Relaxed structures: WMoS3Te

Biaxial strain was applied to WMoS3Te in the (0001) plane. Positive strain is tensile. Indices refer to the conventional cell of the ordered crystal (P3m1). The atoms and the rest of the lattice relaxed, so that the only stress is the imposed one.

WMoS3Te (P3m1), relaxed in LDA (Quantum ESPRESSO):
{"group": "P3m1", "cell": {"a": 3.212, "c": 12.459}, "sites": [["Mo", "1b", "1/3", "2/3", 0.7566], ["S", "1b", "1/3", "2/3", 0.1104], ["S", "1c", "2/3", "1/3", 0.6344], ["S", "1c", "2/3", "1/3", 0.8792], ["Te", "1b", "1/3", "2/3", 0.3883], ["W", "1c", "2/3", "1/3", 0.2311]]}

WMoS3Te (P3m1), -1.5% biaxial strain in the (0001) plane, relaxed in LDA (Quantum ESPRESSO):
{"group": "P3m1", "cell": {"a": 3.164, "c": 12.544}, "sites": [["Mo", "1b", "1/3", "2/3", 0.7565], ["S", "1b", "1/3", "2/3", 0.1098], ["S", "1c", "2/3", "1/3", 0.6338], ["S", "1c", "2/3", "1/3", 0.8795], ["Te", "1b", "1/3", "2/3", 0.3892], ["W", "1c", "2/3", "1/3", 0.2312]]}

WMoS3Te (P3m1), -3% biaxial strain in the (0001) plane, relaxed in LDA (Quantum ESPRESSO):
{"group": "P3m1", "cell": {"a": 3.116, "c": 12.631}, "sites": [["Mo", "1b", "1/3", "2/3", 0.7564], ["S", "1b", "1/3", "2/3", 0.1091], ["S", "1c", "2/3", "1/3", 0.6333], ["S", "1c", "2/3", "1/3", 0.88], ["Te", "1b", "1/3", "2/3", 0.3899], ["W", "1c", "2/3", "1/3", 0.2312]]}

WMoS3Te (P3m1), -4.5% biaxial strain in the (0001) plane, relaxed in PBE+D3(BJ) (GPAW):
{"group": "P3m1", "cell": {"a": 3.086, "c": 12.655}, "sites": [["Mo", "1b", "1/3", "2/3", 0.7555], ["S", "1b", "1/3", "2/3", 0.1079], ["S", "1c", "2/3", "1/3", 0.6301], ["S", "1c", "2/3", "1/3", 0.8812], ["Te", "1b", "1/3", "2/3", 0.3926], ["W", "1c", "2/3", "1/3", 0.2326]]}

WMoS3Te (P3m1), -4.5% biaxial strain in the (0001) plane, relaxed in LDA (Quantum ESPRESSO):
{"group": "P3m1", "cell": {"a": 3.067, "c": 12.728}, "sites": [["Mo", "1b", "1/3", "2/3", 0.7564], ["S", "1b", "1/3", "2/3", 0.1085], ["S", "1c", "2/3", "1/3", 0.6329], ["S", "1c", "2/3", "1/3", 0.8804], ["Te", "1b", "1/3", "2/3", 0.3907], ["W", "1c", "2/3", "1/3", 0.2312]]}

WMoS3Te (P3m1), -4.5% biaxial strain in the (0001) plane, other dimensions held, relaxed in PBE+D3(BJ) (GPAW):
{"group": "P3m1", "cell": {"a": 3.086, "c": 12.446}, "sites": [["Mo", "1b", "1/3", "2/3", 0.7558], ["S", "1b", "1/3", "2/3", 0.1057], ["S", "1c", "2/3", "1/3", 0.6286], ["S", "1c", "2/3", "1/3", 0.8833], ["Te", "1b", "1/3", "2/3", 0.3945], ["W", "1c", "2/3", "1/3", 0.2322]]}

WMoS3Te (P3m1), -4.5% biaxial strain in the (0001) plane, other dimensions held, relaxed in LDA (Quantum ESPRESSO):
{"group": "P3m1", "cell": {"a": 3.067, "c": 12.459}, "sites": [["Mo", "1b", "1/3", "2/3", 0.7566], ["S", "1b", "1/3", "2/3", 0.1057], ["S", "1c", "2/3", "1/3", 0.6307], ["S", "1c", "2/3", "1/3", 0.883], ["Te", "1b", "1/3", "2/3", 0.3933], ["W", "1c", "2/3", "1/3", 0.2308]]}
